Relaxed structures: Li2MnV3O8

In Li2MnV3O8, every V atom was replaced by Cr, Nb or Mo. Each began in the structure of Li2MnV3O8, and the atoms and the lattice relaxed within its symmetry.

Li2MnCr3O8 (P63mc), spin-polarized, relaxed in PBE (VASP):
{"group": "P6_3mc", "cell": {"a": 5.799, "c": 9.316}, "sites": [["Cr", "6c", 0.1712, 0.3425, 0.2131], ["Li", "2a", 0, 0, 0.4955], ["Li", "2b", "1/3", "2/3", 0.8956], ["Mn", "2b", "1/3", "2/3", 0.4873], ["O", "2a", 0, 0, 0.3062], ["O", "2b", "1/3", "2/3", 0.1022], ["O", "6c", 0.0411, 0.5206, 0.3433], ["O", "6c", 0.1663, 0.3325, 0.5993]]}

Li2MnCr3O8 (P63mc), held on the lattice of Li2MnV3O8, spin-polarized, relaxed in PBE (VASP):
{"group": "P6_3mc", "cell": {"a": 5.763, "c": 9.762}, "sites": [["Cr", "6c", 0.1712, 0.3425, 0.2137], ["Li", "2a", 0, 0, 0.4926], ["Li", "2b", "1/3", "2/3", 0.9013], ["Mn", "2b", "1/3", "2/3", 0.486], ["O", "2a", 0, 0, 0.3052], ["O", "2b", "1/3", "2/3", 0.1057], ["O", "6c", 0.0403, 0.5202, 0.3406], ["O", "6c", 0.165, 0.33, 0.6001]]}
